Relaxed structures: Zr3Al

Hydrostatic pressure was applied to Zr3Al. The atoms and the lattice relaxed at each pressure.

Zr3Al (Pm-3m), relaxed in LDA (CP2K):
{"group": "Pm-3m", "cell": {"a": 4.288}, "sites": [["Al", "1a", 0, 0, 0], ["Zr", "3c", 0, 0.5, 0.5]]}

Zr3Al (Pm-3m), at 2 GPa, relaxed in PBEsol (our DFT code):
{"group": "Pm-3m", "cell": {"a": 4.303}, "sites": [["Al", "1a", 0, 0, 0], ["Zr", "3c", 0, 0.5, 0.5]]}

Zr3Al (Pm-3m), at 2 GPa, relaxed in PBE (VASP):
{"group": "Pm-3m", "cell": {"a": 4.353}, "sites": [["Al", "1a", 0, 0, 0], ["Zr", "3c", 0, 0.5, 0.5]]}

Zr3Al (Pm-3m), at 2 GPa, relaxed in r2SCAN (our DFT code):
{"group": "Pm-3m", "cell": {"a": 4.349}, "sites": [["Al", "1a", 0, 0, 0], ["Zr", "3c", 0, 0.5, 0.5]]}

Zr3Al (Pm-3m), at 2 GPa, relaxed in LDA (CP2K):
{"group": "Pm-3m", "cell": {"a": 4.264}, "sites": [["Al", "1a", 0, 0, 0], ["Zr", "3c", 0, 0.5, 0.5]]}

Zr3Al (Pm-3m), at 4 GPa, relaxed in PBEsol (our DFT code):
{"group": "Pm-3m", "cell": {"a": 4.279}, "sites": [["Al", "1a", 0, 0, 0], ["Zr", "3c", 0, 0.5, 0.5]]}

Zr3Al (Pm-3m), at 4 GPa, relaxed in PBE (VASP):
{"group": "Pm-3m", "cell": {"a": 4.327}, "sites": [["Al", "1a", 0, 0, 0], ["Zr", "3c", 0, 0.5, 0.5]]}

Zr3Al (Pm-3m), at 4 GPa, relaxed in r2SCAN (our DFT code):
{"group": "Pm-3m", "cell": {"a": 4.323}, "sites": [["Al", "1a", 0, 0, 0], ["Zr", "3c", 0, 0.5, 0.5]]}

Zr3Al (Pm-3m), at 4 GPa, relaxed in LDA (CP2K):
{"group": "Pm-3m", "cell": {"a": 4.241}, "sites": [["Al", "1a", 0, 0, 0], ["Zr", "3c", 0, 0.5, 0.5]]}

Zr3Al (Pm-3m), at 6 GPa, relaxed in PBEsol (our DFT code):
{"group": "Pm-3m", "cell": {"a": 4.256}, "sites": [["Al", "1a", 0, 0, 0], ["Zr", "3c", 0, 0.5, 0.5]]}

Zr3Al (Pm-3m), at 6 GPa, relaxed in PBE (VASP):
{"group": "Pm-3m", "cell": {"a": 4.303}, "sites": [["Al", "1a", 0, 0, 0], ["Zr", "3c", 0, 0.5, 0.5]]}

Zr3Al (Pm-3m), at 6 GPa, relaxed in r2SCAN (our DFT code):
{"group": "Pm-3m", "cell": {"a": 4.3}, "sites": [["Al", "1a", 0, 0, 0], ["Zr", "3c", 0, 0.5, 0.5]]}

Zr3Al (Pm-3m), at 6 GPa, relaxed in LDA (CP2K):
{"group": "Pm-3m", "cell": {"a": 4.219}, "sites": [["Al", "1a", 0, 0, 0], ["Zr", "3c", 0, 0.5, 0.5]]}

Zr3Al (Pm-3m), at 8 GPa, relaxed in PBEsol (our DFT code):
{"group": "Pm-3m", "cell": {"a": 4.235}, "sites": [["Al", "1a", 0, 0, 0], ["Zr", "3c", 0, 0.5, 0.5]]}

Zr3Al (Pm-3m), at 8 GPa, relaxed in PBE (VASP):
{"group": "Pm-3m", "cell": {"a": 4.28}, "sites": [["Al", "1a", 0, 0, 0], ["Zr", "3c", 0, 0.5, 0.5]]}

Zr3Al (Pm-3m), at 8 GPa, relaxed in r2SCAN (our DFT code):
{"group": "Pm-3m", "cell": {"a": 4.277}, "sites": [["Al", "1a", 0, 0, 0], ["Zr", "3c", 0, 0.5, 0.5]]}

Zr3Al (Pm-3m), at 8 GPa, relaxed in LDA (CP2K):
{"group": "Pm-3m", "cell": {"a": 4.198}, "sites": [["Al", "1a", 0, 0, 0], ["Zr", "3c", 0, 0.5, 0.5]]}
